Computed properties of Li2PtOsO6 (R-3)

The starting structure is that of LiOsO3 (R-3c), with 1/2 of the Os replaced by Pt in one ordered arrangement.

VASP relaxed the cell in PBE, with PBE PAW potentials (Li_sv, O, Os, Pt), a 520 eV cutoff, Gaussian smearing of 0.1 eV. A copy was also relaxed with the machine-learned potential MACE-MPA-0.

Computing times, on virtual CPUs of a shared server
Method | k-points | One run
PBE (VASP) | 7×7×7 | 2.2 min on 1 CPU
revTPSS (VASP) | 7×7×7 | 4.8 min on 1 CPU
MACE-MPA-0 | n/a | under 1 s on 1 CPU
One run is the wall time to compute the 10-atom cell from scratch, at fixed geometry with those k-points, plus any analysis of its bands, orbitals and charges, which differs between methods.

The density of states is a broadened average over interpolated bands, and can be 20% or more from the value at the Fermi level itself. The k-mesh alone can make changes of about 3% in the density of states, so its trend here is hardly resolved.

Trigonal, R-3 (No. 148, hexagonal axes), with a = 5.137 Å, c = 13.351 Å
Li 6c (0, 0, 0.2164)
O 18f (0.3715, 0.0198, 0.2493)
Os 3a (0, 0, 0)
Pt 3b (0, 0, 1/2)

At 0 K, MACE-MPA-0 finds no imaginary vibration in a supercell of 80 atoms.

Property | Method and value
Formation energy (eV/atom) | PBE gives −1.185, MACE-MPA-0 gives −1.300
Volume per atom (Å³) | PBE gives 10.17, MACE-MPA-0 gives 10.28
Bulk modulus (GPa) | MACE-MPA-0 gives 138
Density of states at E_F (states/eV per atom) | PBE gives 0.43

It has no band gap in PBE, and the states at the Fermi level are mainly Os d and O p.